Relaxed structures: CIF3

Biaxial strain was applied to CIF3 in the (010) plane. Positive strain is tensile. The atoms and the rest of the lattice relaxed, so that the only stress is the imposed one.

CIF3 (Cmc21), relaxed in HSE06+D3 (VASP):
{"group": "Cmc2_1", "cell": {"a": 8.097, "b": 10.812, "c": 4.91}, "sites": [["C", "4a", 0, 0.1676, 0.0039], ["F", "4a", 0, 0.1533, 0.2738], ["F", "8b", 0.1334, 0.1112, 0.9035], ["I", "4a", 0, 0.3592, 0.8967]]}

CIF3 (Cmc21), relaxed in rev-vdW-DF2 (Quantum ESPRESSO):
{"group": "Cmc2_1", "cell": {"a": 7.954, "b": 10.719, "c": 4.778}, "sites": [["C", "4a", 0, 0.1667, 0.0048], ["F", "4a", 0, 0.153, 0.2861], ["F", "8b", 0.1376, 0.1088, 0.901], ["I", "4a", 0, 0.3628, 0.8885]]}

CIF3 (Cmc21), relaxed in r2SCAN+D3(BJ) (VASP):
{"group": "Cmc2_1", "cell": {"a": 7.837, "b": 10.627, "c": 4.662}, "sites": [["C", "4a", 0, 0.1631, 0.0044], ["F", "4a", 0, 0.1488, 0.2907], ["F", "8b", 0.1386, 0.1051, 0.8985], ["I", "4a", 0, 0.3591, 0.8892]]}

CIF3 (Cmc21), relaxed in PBEsol+D3 (SIESTA):
{"group": "Cmc2_1", "cell": {"a": 7.778, "b": 10.514, "c": 4.549}, "sites": [["C", "4a", 0, 0.1658, 0.0058], ["F", "4a", 0, 0.1523, 0.3], ["F", "8b", 0.1405, 0.1076, 0.8962], ["I", "4a", 0, 0.3648, 0.8831]]}

CIF3 (Cmc21), -1.5% biaxial strain in the (010) plane, relaxed in HSE06+D3 (VASP):
{"group": "Cmc2_1", "cell": {"a": 7.968, "b": 10.838, "c": 4.847}, "sites": [["C", "4a", 0, 0.1675, 0.0038], ["F", "4a", 0, 0.1526, 0.2771], ["F", "8b", 0.1355, 0.1115, 0.9015], ["I", "4a", 0, 0.3589, 0.8976]]}

CIF3 (Cmc21), -1.5% biaxial strain in the (010) plane, relaxed in rev-vdW-DF2 (Quantum ESPRESSO):
{"group": "Cmc2_1", "cell": {"a": 7.835, "b": 10.767, "c": 4.706}, "sites": [["C", "4a", 0, 0.1667, 0.0046], ["F", "4a", 0, 0.1517, 0.2898], ["F", "8b", 0.1397, 0.1095, 0.8978], ["I", "4a", 0, 0.3624, 0.8914]]}

CIF3 (Cmc21), -1.5% biaxial strain in the (010) plane, relaxed in r2SCAN+D3(BJ) (VASP):
{"group": "Cmc2_1", "cell": {"a": 7.718, "b": 10.668, "c": 4.594}, "sites": [["C", "4a", 0, 0.163, 0.0043], ["F", "4a", 0, 0.1477, 0.2945], ["F", "8b", 0.1407, 0.1054, 0.8959], ["I", "4a", 0, 0.3586, 0.8908]]}

CIF3 (Cmc21), -1.5% biaxial strain in the (010) plane, relaxed in PBEsol+D3 (SIESTA):
{"group": "Cmc2_1", "cell": {"a": 7.663, "b": 10.559, "c": 4.479}, "sites": [["C", "4a", 0, 0.1655, 0.0057], ["F", "4a", 0, 0.1512, 0.3042], ["F", "8b", 0.1425, 0.1077, 0.8936], ["I", "4a", 0, 0.364, 0.8843]]}

CIF3 (Cmc21), -0.75% biaxial strain in the (010) plane, relaxed in HSE06+D3 (VASP):
{"group": "Cmc2_1", "cell": {"a": 8.029, "b": 10.812, "c": 4.884}, "sites": [["C", "4a", 0, 0.1675, 0.0039], ["F", "4a", 0, 0.1532, 0.2753], ["F", "8b", 0.1345, 0.1111, 0.903], ["I", "4a", 0, 0.3591, 0.8962]]}

CIF3 (Cmc21), -0.75% biaxial strain in the (010) plane, relaxed in rev-vdW-DF2 (Quantum ESPRESSO):
{"group": "Cmc2_1", "cell": {"a": 7.895, "b": 10.744, "c": 4.742}, "sites": [["C", "4a", 0, 0.1667, 0.0047], ["F", "4a", 0, 0.1524, 0.288], ["F", "8b", 0.1386, 0.1092, 0.8994], ["I", "4a", 0, 0.3626, 0.89]]}

CIF3 (Cmc21), -0.75% biaxial strain in the (010) plane, relaxed in r2SCAN+D3(BJ) (VASP):
{"group": "Cmc2_1", "cell": {"a": 7.777, "b": 10.646, "c": 4.629}, "sites": [["C", "4a", 0, 0.1631, 0.0044], ["F", "4a", 0, 0.1482, 0.2925], ["F", "8b", 0.1396, 0.1052, 0.8973], ["I", "4a", 0, 0.3589, 0.8899]]}

CIF3 (Cmc21), -0.75% biaxial strain in the (010) plane, relaxed in PBEsol+D3 (SIESTA):
{"group": "Cmc2_1", "cell": {"a": 7.721, "b": 10.535, "c": 4.513}, "sites": [["C", "4a", 0, 0.1656, 0.0058], ["F", "4a", 0, 0.1516, 0.3022], ["F", "8b", 0.1415, 0.1077, 0.8947], ["I", "4a", 0, 0.3645, 0.884]]}

CIF3 (Cmc21), +0.75% biaxial strain in the (010) plane, relaxed in HSE06+D3 (VASP):
{"group": "Cmc2_1", "cell": {"a": 8.15, "b": 10.768, "c": 4.958}, "sites": [["C", "4a", 0, 0.1676, 0.0041], ["F", "4a", 0, 0.1545, 0.2718], ["F", "8b", 0.1326, 0.1106, 0.906], ["I", "4a", 0, 0.3595, 0.8935]]}

CIF3 (Cmc21), +0.75% biaxial strain in the (010) plane, relaxed in rev-vdW-DF2 (Quantum ESPRESSO):
{"group": "Cmc2_1", "cell": {"a": 8.014, "b": 10.695, "c": 4.813}, "sites": [["C", "4a", 0, 0.1668, 0.005], ["F", "4a", 0, 0.1539, 0.2844], ["F", "8b", 0.1366, 0.1085, 0.9028], ["I", "4a", 0, 0.3629, 0.8865]]}

CIF3 (Cmc21), +0.75% biaxial strain in the (010) plane, relaxed in r2SCAN+D3(BJ) (VASP):
{"group": "Cmc2_1", "cell": {"a": 7.895, "b": 10.602, "c": 4.699}, "sites": [["C", "4a", 0, 0.1631, 0.0046], ["F", "4a", 0, 0.1493, 0.2887], ["F", "8b", 0.1376, 0.1047, 0.9001], ["I", "4a", 0, 0.3593, 0.888]]}

CIF3 (Cmc21), +0.75% biaxial strain in the (010) plane, relaxed in PBEsol+D3 (SIESTA):
{"group": "Cmc2_1", "cell": {"a": 7.838, "b": 10.492, "c": 4.581}, "sites": [["C", "4a", 0, 0.1658, 0.0059], ["F", "4a", 0, 0.1528, 0.2982], ["F", "8b", 0.1394, 0.1073, 0.8975], ["I", "4a", 0, 0.3651, 0.8822]]}

CIF3 (Cmc21), +1.5% biaxial strain in the (010) plane, relaxed in HSE06+D3 (VASP):
{"group": "Cmc2_1", "cell": {"a": 8.211, "b": 10.744, "c": 4.995}, "sites": [["C", "4a", 0, 0.1677, 0.0042], ["F", "4a", 0, 0.1552, 0.27], ["F", "8b", 0.1316, 0.1104, 0.9073], ["I", "4a", 0, 0.3598, 0.8925]]}

CIF3 (Cmc21), +1.5% biaxial strain in the (010) plane, relaxed in rev-vdW-DF2 (Quantum ESPRESSO):
{"group": "Cmc2_1", "cell": {"a": 8.074, "b": 10.667, "c": 4.849}, "sites": [["C", "4a", 0, 0.1667, 0.0051], ["F", "4a", 0, 0.1548, 0.2827], ["F", "8b", 0.1356, 0.108, 0.9046], ["I", "4a", 0, 0.3631, 0.8843]]}

CIF3 (Cmc21), +1.5% biaxial strain in the (010) plane, relaxed in r2SCAN+D3(BJ) (VASP):
{"group": "Cmc2_1", "cell": {"a": 7.953, "b": 10.579, "c": 4.734}, "sites": [["C", "4a", 0, 0.1631, 0.0047], ["F", "4a", 0, 0.1499, 0.2868], ["F", "8b", 0.1366, 0.1044, 0.9016], ["I", "4a", 0, 0.3595, 0.8867]]}

CIF3 (Cmc21), +1.5% biaxial strain in the (010) plane, relaxed in PBEsol+D3 (SIESTA):
{"group": "Cmc2_1", "cell": {"a": 7.896, "b": 10.47, "c": 4.615}, "sites": [["C", "4a", 0, 0.1661, 0.006], ["F", "4a", 0, 0.1537, 0.2963], ["F", "8b", 0.1385, 0.1072, 0.8991], ["I", "4a", 0, 0.3655, 0.881]]}

CIF3 (Cmc21), +1.5% biaxial strain in the (010) plane, other dimensions held, relaxed in HSE06+D3 (VASP):
{"group": "Cmc2_1", "cell": {"a": 8.211, "b": 10.797, "c": 4.995}, "sites": [["C", "4a", 0, 0.1677, 0.0041], ["F", "4a", 0, 0.1548, 0.2697], ["F", "8b", 0.1316, 0.1108, 0.9067], ["I", "4a", 0, 0.3591, 0.8942]]}

CIF3 (Cmc21), +1.5% biaxial strain in the (010) plane, other dimensions held, relaxed in rev-vdW-DF2 (Quantum ESPRESSO):
{"group": "Cmc2_1", "cell": {"a": 8.074, "b": 10.721, "c": 4.849}, "sites": [["C", "4a", 0, 0.1671, 0.0049], ["F", "4a", 0, 0.1544, 0.2823], ["F", "8b", 0.1356, 0.1089, 0.9036], ["I", "4a", 0, 0.3628, 0.8869]]}

CIF3 (Cmc21), +1.5% biaxial strain in the (010) plane, other dimensions held, relaxed in r2SCAN+D3(BJ) (VASP):
{"group": "Cmc2_1", "cell": {"a": 7.953, "b": 10.625, "c": 4.734}, "sites": [["C", "4a", 0, 0.1635, 0.0045], ["F", "4a", 0, 0.15, 0.2867], ["F", "8b", 0.1366, 0.1052, 0.9011], ["I", "4a", 0, 0.3593, 0.8881]]}

CIF3 (Cmc21), +1.5% biaxial strain in the (010) plane, other dimensions held, relaxed in PBEsol+D3 (SIESTA):
{"group": "Cmc2_1", "cell": {"a": 7.896, "b": 10.513, "c": 4.615}, "sites": [["C", "4a", 0, 0.1661, 0.0058], ["F", "4a", 0, 0.1533, 0.296], ["F", "8b", 0.1384, 0.1077, 0.8985], ["I", "4a", 0, 0.365, 0.8826]]}
